MnNiTe (R3m)

MnNiTe was derived from MnPdTe (F-43m) by replacing Pd by Ni.

Method
The geometry is from PBEsol (VASP, 500 eV cutoff) under symmetry constraints. Single-point runs followed with the hybrid HSE06 (VASP) and r2SCAN (GPAW). Values from the machine-learned potential SevenNet-0 follow a separate relaxation.

Computing times, on virtual CPUs of a shared Intel Xeon server
Method | k-points | One run
PBEsol (VASP) | 9×9×9 | not given
r2SCAN (GPAW) | 9×9×9 | 17 min on 8 CPUs
OFR2 (VASP) | 9×9×9 | not given
HSE06 (VASP) | 5×5×5 | not given
SevenNet-0 | n/a | under 1 s on 1 CPU
One run is the wall time to compute the 6-atom cell from scratch, at fixed geometry with those k-points, plus any analysis of its bands, orbitals and charges, which differs between methods.

The relaxed crystal lies within 0.1 Å of the higher symmetry F-43m. In a test of crystals so near a higher symmetry, about one in twenty had stopped over 1 meV per atom short of its minimum. Spin-orbit coupling is left out of the properties listed below, though the crystal holds Te. The formation energy's elemental references include antiferromagnetic fcc Mn. Bulk MnNiTe was computed with one antiparallel order, which can lower its symmetry. At its relaxed geometry under PBEsol, the parallel order ends about 40 meV per magnetic atom higher, and no other order was tried.

Structure
The crystal is trigonal (R3m). Its 6-atom cell in fractional coordinates:
a, b, c = 4.157, 4.157, 7.252 Å; α, β, γ = 106.65°, 73.35°, 120°
Mn 0.0003 0.9997 0.9992
Mn 0.5003 0.4997 0.4992
Ni 0.1255 0.8745 0.6235
Ni 0.6255 0.3745 0.1235
Te 0.7492 0.2508 0.7523
Te 0.2492 0.7508 0.2523

Stability
At 0 K, SevenNet-0 finds no imaginary vibration in a supercell of 24 atoms.

Properties
Property | Method and value
Band gap (eV) | PBEsol gives 0.05, HSE06 gives 0.70, r2SCAN gives 0.34
Formation energy (eV/atom) | PBEsol gives −0.085, SevenNet-0 gives −0.139
Volume per atom (Å³) | PBEsol gives 17.07, SevenNet-0 gives 17.46
Bulk modulus (GPa) | SevenNet-0 gives 108
Harmonic-mean hole mass (m_e) | r2SCAN gives 0.14

The PBEsol gap is so narrow that the bands may be crossed or inverted. PBEsol+DMFT in the program w2dynamics has no result, as it moved more charge than its fixed density allows.